Relaxed structures: Y4CuZn2Ga

In Y4CuZn2Ga, one Zn atom in 8 was replaced by Mg or Hg. All runs used one cell of 32 atoms, in which the atoms and the lattice relaxed.

Y4CuZn2Ga (R-3m), relaxed in r2SCAN+SOC:
{"group": "R-3m", "cell": {"a": 5.009, "c": 24.553}, "sites": [["Cu", "3a", 0, 0, 0], ["Ga", "3b", 0, 0, 0.5], ["Y", "6c", 0, 0, 0.123], ["Y", "6c", 0, 0, 0.3731], ["Zn", "6c", 0, 0, 0.25]]}

Y4CuZn2Ga (R-3m), relaxed in HSE12:
{"group": "R-3m", "cell": {"a": 5.04, "c": 24.709}, "sites": [["Cu", "3a", 0, 0, 0], ["Ga", "3b", 0, 0, 0.5], ["Y", "6c", 0, 0, 0.1233], ["Y", "6c", 0, 0, 0.3735], ["Zn", "6c", 0, 0, 0.2507]]}

Y4CuZn2Ga (R-3m), relaxed in HSE06:
{"group": "R-3m", "cell": {"a": 5.039, "c": 24.705}, "sites": [["Cu", "3a", 0, 0, 0], ["Ga", "3b", 0, 0, 0.5], ["Y", "6c", 0, 0, 0.1233], ["Y", "6c", 0, 0, 0.3735], ["Zn", "6c", 0, 0, 0.2505]]}

Mg substituting for Zn in Y4CuZn2Ga (R-3m), 1 in 8, relaxed in r2SCAN:
{"group": "R3m", "cell": {"a": 10.053, "c": 24.647}, "sites": [["Cu", "3a", 0, 0, 0.0027], ["Cu", "9b", 0.1705, 0.3411, 0.3351], ["Ga", "3a", 0, 0, 0.5012], ["Ga", "9b", 0.0108, 0.5054, 0.4975], ["Mg", "3a", 0, 0, 0.7524], ["Y", "3a", 0, 0, 0.1253], ["Y", "3a", 0, 0, 0.3726], ["Y", "3a", 0, 0, 0.6243], ["Y", "3a", 0, 0, 0.882], ["Y", "9b", 0.0044, 0.5022, 0.877], ["Y", "9b", 0.0119, 0.5059, 0.1236], ["Y", "9b", 0.1685, 0.3369, 0.9595], ["Y", "9b", 0.171, 0.342, 0.7047], ["Zn", "3a", 0, 0, 0.251], ["Zn", "9b", 0.0019, 0.501, 0.2495], ["Zn", "9b", 0.0027, 0.5014, 0.7492]]}

Mg substituting for Zn in Y4CuZn2Ga (R-3m), 1 in 8, relaxed in PBEsol:
{"group": "R3m", "cell": {"a": 9.93, "c": 24.355}, "sites": [["Cu", "3a", 0, 0, 0.0029], ["Cu", "9b", 0.1702, 0.3405, 0.3348], ["Ga", "3a", 0, 0, 0.5013], ["Ga", "9b", 0.0103, 0.5051, 0.4977], ["Mg", "3a", 0, 0, 0.7528], ["Y", "3a", 0, 0, 0.1256], ["Y", "3a", 0, 0, 0.3731], ["Y", "3a", 0, 0, 0.6244], ["Y", "3a", 0, 0, 0.8818], ["Y", "9b", 0.0042, 0.5021, 0.8768], ["Y", "9b", 0.0112, 0.5056, 0.1237], ["Y", "9b", 0.1683, 0.3366, 0.9594], ["Y", "9b", 0.1709, 0.3418, 0.7049], ["Zn", "3a", 0, 0, 0.2504], ["Zn", "9b", 0.002, 0.501, 0.2485], ["Zn", "9b", 0.0031, 0.5016, 0.7502]]}

Mg substituting for Zn in Y4CuZn2Ga (R-3m), 1 in 8, relaxed in r2SCAN+SOC:
{"group": "R3m", "cell": {"a": 10.052, "c": 24.645}, "sites": [["Cu", "3a", 0, 0, 0.9973], ["Cu", "9b", 0.0078, 0.5039, 0.9983], ["Ga", "3a", 0, 0, 0.4987], ["Ga", "9b", 0.1721, 0.3441, 0.8358], ["Mg", "3a", 0, 0, 0.2476], ["Y", "3a", 0, 0, 0.118], ["Y", "3a", 0, 0, 0.3757], ["Y", "3a", 0, 0, 0.6274], ["Y", "3a", 0, 0, 0.8746], ["Y", "9b", 0.0036, 0.5018, 0.3739], ["Y", "9b", 0.0087, 0.5043, 0.6286], ["Y", "9b", 0.1689, 0.3378, 0.4563], ["Y", "9b", 0.1726, 0.3452, 0.2097], ["Zn", "3a", 0, 0, 0.749], ["Zn", "9b", 0.1676, 0.3352, 0.0838], ["Zn", "9b", 0.168, 0.336, 0.5842]]}

Mg substituting for Zn in Y4CuZn2Ga (R-3m), 1 in 8, relaxed in HSE12:
{"group": "R3m", "cell": {"a": 10.113, "c": 24.796}, "sites": [["Cu", "3a", 0, 0, 0.9983], ["Cu", "9b", 0.0064, 0.5032, 0.9986], ["Ga", "3a", 0, 0, 0.4994], ["Ga", "9b", 0.1712, 0.3424, 0.8355], ["Mg", "3a", 0, 0, 0.2484], ["Y", "3a", 0, 0, 0.1191], ["Y", "3a", 0, 0, 0.376], ["Y", "3a", 0, 0, 0.627], ["Y", "3a", 0, 0, 0.8747], ["Y", "9b", 0.003, 0.5015, 0.3742], ["Y", "9b", 0.0083, 0.5041, 0.6279], ["Y", "9b", 0.1684, 0.3368, 0.4566], ["Y", "9b", 0.1717, 0.3434, 0.2092], ["Zn", "3a", 0, 0, 0.7484], ["Zn", "9b", 0.1672, 0.3344, 0.0829], ["Zn", "9b", 0.1676, 0.3351, 0.5845]]}

Mg substituting for Zn in Y4CuZn2Ga (R-3m), 1 in 8, relaxed in HSE06:
{"group": "R3m", "cell": {"a": 10.111, "c": 24.791}, "sites": [["Cu", "3a", 0, 0, 0.9982], ["Cu", "9b", 0.0068, 0.5034, 0.9985], ["Ga", "3a", 0, 0, 0.4993], ["Ga", "9b", 0.1712, 0.3425, 0.8355], ["Mg", "3a", 0, 0, 0.2483], ["Y", "3a", 0, 0, 0.1191], ["Y", "3a", 0, 0, 0.376], ["Y", "3a", 0, 0, 0.627], ["Y", "3a", 0, 0, 0.8747], ["Y", "9b", 0.0031, 0.5016, 0.3742], ["Y", "9b", 0.0083, 0.5041, 0.628], ["Y", "9b", 0.1684, 0.3369, 0.4566], ["Y", "9b", 0.1717, 0.3434, 0.2093], ["Zn", "3a", 0, 0, 0.7487], ["Zn", "9b", 0.1672, 0.3345, 0.0831], ["Zn", "9b", 0.1676, 0.3352, 0.5843]]}

Hg substituting for Zn in Y4CuZn2Ga (R-3m), 1 in 8, relaxed in r2SCAN:
{"group": "R3m", "cell": {"a": 10.048, "c": 24.624}, "sites": [["Cu", "3a", 0, 0, 0.0016], ["Cu", "9b", 0.0056, 0.5028, 0.9986], ["Ga", "3a", 0, 0, 0.5009], ["Ga", "9b", 0.1668, 0.3337, 0.8334], ["Hg", "3a", 0, 0, 0.7515], ["Y", "3a", 0, 0, 0.1241], ["Y", "3a", 0, 0, 0.3733], ["Y", "3a", 0, 0, 0.6255], ["Y", "3a", 0, 0, 0.8798], ["Y", "9b", 0.0011, 0.5006, 0.8769], ["Y", "9b", 0.0059, 0.5029, 0.1235], ["Y", "9b", 0.1678, 0.3356, 0.9599], ["Y", "9b", 0.1698, 0.3395, 0.7056], ["Zn", "3a", 0, 0, 0.251], ["Zn", "9b", 0.0015, 0.5008, 0.7494], ["Zn", "9b", 0.002, 0.501, 0.25]]}

Hg substituting for Zn in Y4CuZn2Ga (R-3m), 1 in 8, relaxed in PBEsol:
{"group": "R3m", "cell": {"a": 9.929, "c": 24.333}, "sites": [["Cu", "3a", 0, 0, 0.0024], ["Cu", "9b", 0.0058, 0.5029, 0.9985], ["Ga", "3a", 0, 0, 0.5013], ["Ga", "9b", 0.0005, 0.5003, 0.4999], ["Hg", "3a", 0, 0, 0.7533], ["Y", "3a", 0, 0, 0.1246], ["Y", "3a", 0, 0, 0.3736], ["Y", "3a", 0, 0, 0.6257], ["Y", "3a", 0, 0, 0.8806], ["Y", "9b", 0.0012, 0.5006, 0.8767], ["Y", "9b", 0.0066, 0.5033, 0.1234], ["Y", "9b", 0.168, 0.3359, 0.9597], ["Y", "9b", 0.17, 0.3399, 0.7055], ["Zn", "3a", 0, 0, 0.2502], ["Zn", "9b", 0.0024, 0.5012, 0.7502], ["Zn", "9b", 0.0029, 0.5014, 0.2488]]}

Hg substituting for Zn in Y4CuZn2Ga (R-3m), 1 in 8, relaxed in r2SCAN+SOC:
{"group": "R3m", "cell": {"a": 10.045, "c": 24.62}, "sites": [["Cu", "3a", 0, 0, 0.9986], ["Cu", "9b", 0.1699, 0.3398, 0.3349], ["Ga", "3a", 0, 0, 0.4992], ["Ga", "9b", 0.0013, 0.5006, 0.4997], ["Hg", "3a", 0, 0, 0.2486], ["Y", "3a", 0, 0, 0.1206], ["Y", "3a", 0, 0, 0.3743], ["Y", "3a", 0, 0, 0.6267], ["Y", "3a", 0, 0, 0.8761], ["Y", "9b", 0.0019, 0.5009, 0.3734], ["Y", "9b", 0.0055, 0.5027, 0.6276], ["Y", "9b", 0.1671, 0.3342, 0.4564], ["Y", "9b", 0.1692, 0.3384, 0.2098], ["Zn", "3a", 0, 0, 0.749], ["Zn", "9b", 0.1673, 0.3347, 0.5839], ["Zn", "9b", 0.1676, 0.3352, 0.0832]]}

Hg substituting for Zn in Y4CuZn2Ga (R-3m), 1 in 8, relaxed in HSE12:
{"group": "R3m", "cell": {"a": 10.104, "c": 24.777}, "sites": [["Cu", "3a", 0, 0, 0.9989], ["Cu", "9b", 0.1693, 0.3386, 0.3347], ["Ga", "3a", 0, 0, 0.4993], ["Ga", "9b", 0.0015, 0.5008, 0.4997], ["Hg", "3a", 0, 0, 0.2492], ["Y", "3a", 0, 0, 0.1213], ["Y", "3a", 0, 0, 0.3749], ["Y", "3a", 0, 0, 0.6264], ["Y", "3a", 0, 0, 0.876], ["Y", "9b", 0.0015, 0.5008, 0.3738], ["Y", "9b", 0.0057, 0.5028, 0.6271], ["Y", "9b", 0.1671, 0.3341, 0.4568], ["Y", "9b", 0.1692, 0.3384, 0.2094], ["Zn", "3a", 0, 0, 0.7487], ["Zn", "9b", 0.1671, 0.3343, 0.5846], ["Zn", "9b", 0.1676, 0.3351, 0.0824]]}

Hg substituting for Zn in Y4CuZn2Ga (R-3m), 1 in 8, relaxed in HSE06:
{"group": "R3m", "cell": {"a": 10.104, "c": 24.772}, "sites": [["Cu", "3a", 0, 0, 0.0011], ["Cu", "9b", 0.0052, 0.5026, 0.9987], ["Ga", "3a", 0, 0, 0.5007], ["Ga", "9b", 0.1674, 0.3347, 0.8336], ["Hg", "3a", 0, 0, 0.751], ["Y", "3a", 0, 0, 0.1241], ["Y", "3a", 0, 0, 0.3736], ["Y", "3a", 0, 0, 0.6251], ["Y", "3a", 0, 0, 0.8789], ["Y", "9b", 0.0008, 0.5004, 0.8766], ["Y", "9b", 0.0051, 0.5025, 0.1239], ["Y", "9b", 0.1675, 0.335, 0.9595], ["Y", "9b", 0.1695, 0.3391, 0.7062], ["Zn", "3a", 0, 0, 0.251], ["Zn", "9b", 0.001, 0.5005, 0.749], ["Zn", "9b", 0.0018, 0.5009, 0.2507]]}
